SnSi3O8 (P2)

This crystal was built from GeO2 (Pbcn) by replacing Ge by Sn, then replacing 75% of the Sn by Si in an ordered pattern.

How was it computed?
VASP relaxed the cell in PBEsol, with PBE PAW potentials (O, Si, Sn_d), a 520 eV cutoff, Gaussian smearing of 0.02 eV. That geometry also served for the hybrid PBE0@PBE (GPAW). A copy was also relaxed with the machine-learned potential SevenNet-0+D3(BJ).

Computing times, on virtual CPUs of a shared server
Method | k-points | One run
PBEsol (VASP) | 5×4×5 | not given
PBE0@PBE (GPAW) | 3×3×3 | 2.5 min on 2 CPUs
SevenNet-0+D3(BJ) | n/a | under 1 s on 1 CPU
One run is the wall time to compute the 12-atom cell from scratch, at fixed geometry with those k-points, plus any analysis of its bands, orbitals and charges, which differs between methods.

Where are the atoms?
The crystal is monoclinic (P2). Its primitive cell in POSCAR format:
SnSi3O8
1.0
4.2705 0 -0.0787
0 5.2133 0
-0.087 0 4.6999
O Si Sn
8 3 1
Direct
0.8051 0.0989 0.0616
0.2579 0.3896 0.8844
0.7421 0.3896 0.6156
0.1949 0.0989 0.4384
0.7573 0.8855 0.574
0.2599 0.6351 0.428
0.7401 0.6351 0.072
0.2427 0.8855 0.926
0.5 0.6647 0.75
0 0.8436 0.25
0 0.1452 0.75
0.5 0.3283 0.25

What does the calculation predict?
Property | PBEsol | PBE0@PBE | SevenNet-0+D3(BJ)
Band gap (eV) | 3.71 | 6.42 | n/a
Formation energy (eV/atom) | −2.441 | n/a | −2.397
Volume per atom (Å³) | 8.72 | n/a | 8.78
Bulk modulus (GPa) | n/a | n/a | 233

In PBEsol the gap is nearly direct; the valence edge is mainly O p; the conduction edge is mainly O s, Sn s and Si s. The force field rigid-ion Morse disagrees on the bulk modulus, giving 158 GPa.

What is known of its stability?
At 0 K, SevenNet-0+D3(BJ) finds no imaginary vibration at the zone centre. Its PBEsol energy of mixing from SnO2 and SiO2 in the Pbcn structure is +77 meV/atom.